Crystal record: Nb4W2Ta3 (P-3m1)

Nb4W2Ta3 was modelled from Nb4W2Mo3 (P-3m1) by replacing Mo by Ta.

The geometry is from r2SCAN (VASP, 450 eV cutoff) under symmetry constraints. Values from PBEsol (VASP) and the machine-learned potential PET-OMat-S follow a separate relaxation.

Computing times, on virtual CPUs of a shared Intel Xeon server
Method | k-points | One run
r2SCAN (VASP) | 9×9×4 | 4 min on 2 CPUs
PBEsol (VASP) | 9×9×4 | 1.9 min on 2 CPUs
PET-OMat-S | n/a | under 1 s on 1 CPU
One run is the wall time to compute the 9-atom cell from scratch, at fixed geometry with those k-points, plus any analysis of its bands, orbitals and charges, which differs between methods.

The density of states is a broadened average over interpolated bands, and can be 20% or more from the value at the Fermi level itself.

The crystal is trigonal (P-3m1). Its primitive cell in extended XYZ format, in Å:
9
Lattice="-2.3201 4.0186 0 -2.3201 -4.0186 0 0 0 8.4206" pbc="T T T"
Nb 0 0 2.788
Nb 0 0 5.632
Nb -2.32 -1.34 0.933
Nb -2.32 1.34 7.487
Ta 0 0 0
Ta -2.32 -1.34 3.768
Ta -2.32 1.34 4.653
W -2.32 -1.34 6.543
W -2.32 1.34 1.878

At 0 K, PET-OMat-S finds no imaginary vibration in a supercell of 72 atoms.

Method | Formation energy (eV/atom) | Volume per atom (Å³) | Bulk modulus (GPa) | Density of states at E_F (states/eV per atom)
r2SCAN | −0.014 | 17.45 | n/a | 1.01
PBEsol | −0.024 | 17.03 | n/a | 0.98
PET-OMat-S | −0.004 | 17.73 | 196 | n/a

It has no band gap in r2SCAN, and the states at the Fermi level are mainly Nb d and Ta d.